Relaxed structures: Ba2Rh3PdSb4

One point defect at a time was put into Ba2Rh3PdSb4: Sb-on-Rh antisite (5-fold site); Sb vacancy (site 3 of 3). The perfect cell has 30 atoms. Its lattice was held, and the atoms relaxed.

Ba2Rh3PdSb4 (P-4m2), relaxed in r2SCAN:
{"group": "P-4m2", "cell": {"a": 4.726, "c": 10.528}, "sites": [["Ba", "2g", 0, 0.5, 0.7509], ["Pd", "1b", 0.5, 0.5, 0], ["Rh", "1a", 0, 0, 0], ["Rh", "2g", 0, 0.5, 0.3823], ["Sb", "1c", 0.5, 0.5, 0.5], ["Sb", "1d", 0, 0, 0.5], ["Sb", "2g", 0, 0.5, 0.1249]]}

Ba2Rh3PdSb4 (P-4m2), relaxed in PBEsol:
{"group": "P-4m2", "cell": {"a": 4.665, "c": 10.468}, "sites": [["Ba", "2g", 0, 0.5, 0.7502], ["Pd", "1b", 0.5, 0.5, 0], ["Rh", "1a", 0, 0, 0], ["Rh", "2g", 0, 0.5, 0.3801], ["Sb", "1c", 0.5, 0.5, 0.5], ["Sb", "1d", 0, 0, 0.5], ["Sb", "2g", 0, 0.5, 0.126]]}

A neutral Sb-on-Rh antisite (5-fold site) in Ba2Rh3PdSb4 (P-4m2), 30-atom cell, relaxed in r2SCAN:
30
Lattice="4.7264 4.7264 0 -9.4528 4.7264 0 0 0 10.5277" pbc="T T T"
Pd -2.536 2.334 0.044
Pd -6.917 7.119 0.044
Rh -0.006 4.882 0.057
Rh -4.72 9.297 0.057
Sb -7.094 4.745 1.297
Sb -2.359 4.708 1.297
Sb 2.363 4.726 1.37
Ba -4.793 2.424 2.52
Ba -4.66 7.029 2.52
Ba 0 2.363 2.699
Rh -7.096 4.725 3.999
Rh -2.357 4.728 3.999
Rh 2.363 4.726 4.073
Sb -2.53 2.388 5.139
Sb -6.923 7.065 5.139
Sb -4.726 4.726 5.214
Sb -0.022 4.891 5.15
Sb -2.363 7.09 5.216
Sb -4.704 9.289 5.15
Rh -4.773 2.408 6.486
Rh -4.679 7.045 6.486
Sb 0 2.363 6.758
Ba -2.339 4.701 7.895
Ba 2.363 4.726 7.915
Ba -7.114 4.752 7.895
Sb -4.767 2.408 9.144
Sb -4.686 7.045 9.144
Sb 0 2.363 9.707
Rh -4.726 4.726 10.482
Pd -2.363 7.09 10.49

A neutral Sb-on-Rh antisite (5-fold site) in Ba2Rh3PdSb4 (P-4m2), 30-atom cell, relaxed in PBEsol:
30
Lattice="4.6651 4.6651 0 -9.3303 4.6651 0 0 0 10.4679" pbc="T T T"
Pd -2.525 2.315 0.042
Pd -6.805 7.015 0.042
Rh -0.013 4.841 0.055
Rh -4.652 9.154 0.055
Sb -6.997 4.68 1.302
Sb -2.334 4.65 1.302
Sb 2.333 4.665 1.355
Ba -4.729 2.389 2.52
Ba -4.601 6.942 2.52
Ba 0 2.333 2.675
Rh -7.007 4.667 3.956
Rh -2.324 4.663 3.956
Rh 2.333 4.665 4.014
Sb -2.477 2.351 5.111
Sb -0.017 4.809 5.121
Sb -6.853 6.979 5.111
Sb -4.648 9.187 5.121
Sb -4.665 4.665 5.181
Sb -2.333 6.998 5.184
Rh -4.704 2.372 6.457
Rh -4.626 6.958 6.457
Sb 0 2.333 6.77
Ba -2.307 4.638 7.843
Ba -7.024 4.692 7.843
Ba 2.333 4.665 7.877
Sb -4.718 2.387 9.069
Sb -4.612 6.943 9.069
Sb 0 2.333 9.68
Rh -4.665 4.665 10.424
Pd -2.333 6.998 10.434

A neutral Sb vacancy (site 3 of 3) in Ba2Rh3PdSb4 (P-4m2), 30-atom cell, relaxed in r2SCAN:
29
Lattice="4.7264 4.7264 0 -9.4528 4.7264 0 0 0 10.5277" pbc="T T T"
Rh -4.726 4.726 0.009
Pd -2.748 2.456 0.108
Rh -0.071 5.235 0.115
Pd -6.705 6.997 0.108
Rh -4.656 8.944 0.115
Sb 2.363 4.726 1.154
Sb -7.103 4.709 1.335
Sb -2.349 4.743 1.335
Ba 0 2.363 2.49
Ba -4.748 2.384 2.649
Ba -4.705 7.068 2.649
Rh 2.363 4.726 3.938
Rh -7.078 4.706 4.07
Rh -2.375 4.747 4.07
Sb -2.385 2.337 5.221
Sb 2.385 2.39 5.221
Sb 4.692 4.702 5.221
Sb 0.034 4.751 5.221
Sb -4.726 4.726 5.342
Sb -2.363 7.09 5.342
Rh 0 2.363 6.241
Rh -4.742 7.099 6.493
Rh 0.015 7.08 6.493
Ba -2.132 4.549 8.007
Ba 2.363 4.726 8.027
Ba -7.32 4.904 8.007
Sb -4.865 2.561 9.083
Sb -4.588 6.892 9.083
Pd -2.363 7.09 10.511

A neutral Sb vacancy (site 3 of 3) in Ba2Rh3PdSb4 (P-4m2), 30-atom cell, relaxed in PBEsol:
29
Lattice="4.6651 4.6651 0 -9.3303 4.6651 0 0 0 10.4679" pbc="T T T"
Rh -4.665 4.665 0.024
Pd -2.69 2.421 0.098
Rh -0.07 5.134 0.108
Pd -6.641 6.909 0.098
Rh -4.596 8.862 0.108
Sb 2.333 4.665 1.161
Sb -7.003 4.646 1.347
Sb -2.327 4.685 1.347
Ba 0 2.333 2.483
Ba -4.683 2.348 2.638
Ba -4.648 6.983 2.638
Rh 2.333 4.665 3.88
Rh -6.989 4.65 4.023
Rh -2.341 4.681 4.023
Sb -2.347 2.305 5.186
Sb 2.347 2.361 5.186
Sb 4.63 4.648 5.185
Sb 0.035 4.682 5.185
Sb -4.665 4.665 5.304
Sb -2.333 6.998 5.304
Rh 0 2.333 6.262
Rh -4.686 7.013 6.468
Rh 0.021 6.982 6.468
Ba -2.111 4.495 7.951
Ba 2.333 4.665 7.985
Ba -7.219 4.835 7.951
Sb -4.803 2.526 9.028
Sb -4.527 6.804 9.028
Pd -2.333 6.998 10.464
